Tetragonal Cd4SnTe5 from first principles

Cd4SnTe5 was derived from Pb4SnSe5 (I4/mmm; itself made from Pb4SnS5 by substitution) by replacing Se by Te, then replacing Pb by Cd.

Method
PBEsol: plane-wave DFT (VASP), gave the structure
PET-OMAD-S: machine-learned potential, relaxed for itself
r2SCAN+rVV10: meta-GGA DFT (VASP), at the PBEsol geometry

Computing times, on virtual CPUs of a shared server
Method | k-points | One run
PBEsol (VASP) | 7×7×7 | 3.7 min on 2 CPUs
r2SCAN+rVV10 (VASP) | 7×7×7 | 12 min on 6 CPUs
PET-OMAD-S | n/a | under 1 s on 1 CPU
One run is the wall time to compute the 10-atom cell from scratch, at fixed geometry with those k-points, plus any analysis of its bands, orbitals and charges, which differs between methods.

The density of states is a broadened average over interpolated bands, and can be 20% or more from the value at the Fermi level itself.

Structure
Tetragonal, I4/mmm (No. 139), with a = 4.285 Å, c = 30.279 Å
Te 2b (0, 0, 1/2), 4e (0, 0, 0.3000), 4e (0, 0, 0.1011)
Sn 2a (0, 0, 0)
Cd 4e (0, 0, 0.3978), 4e (0, 0, 0.2013)

Stability
At 0 K, local-orbital PBEsol in the program CP2K finds no imaginary vibration at the zone centre.

Properties
Property | Method and value
Formation energy (eV/atom) | PBEsol gives −0.269, PET-OMAD-S gives −0.273
Volume per atom (Å³) | PBEsol gives 27.79, PET-OMAD-S gives 27.67
Bulk modulus (GPa) | PET-OMAD-S gives 48
Density of states at E_F (states/eV per atom) | PBEsol gives 0.31, r2SCAN+rVV10 gives 0.23
Shear modulus (GPa) | PET-OMAD-S gives 22
Debye temperature from elasticity (K) | PET-OMAD-S gives 191
Highest phonon at Γ (cm⁻¹) | PET-OMAD-S gives 128

It has no band gap in PBEsol.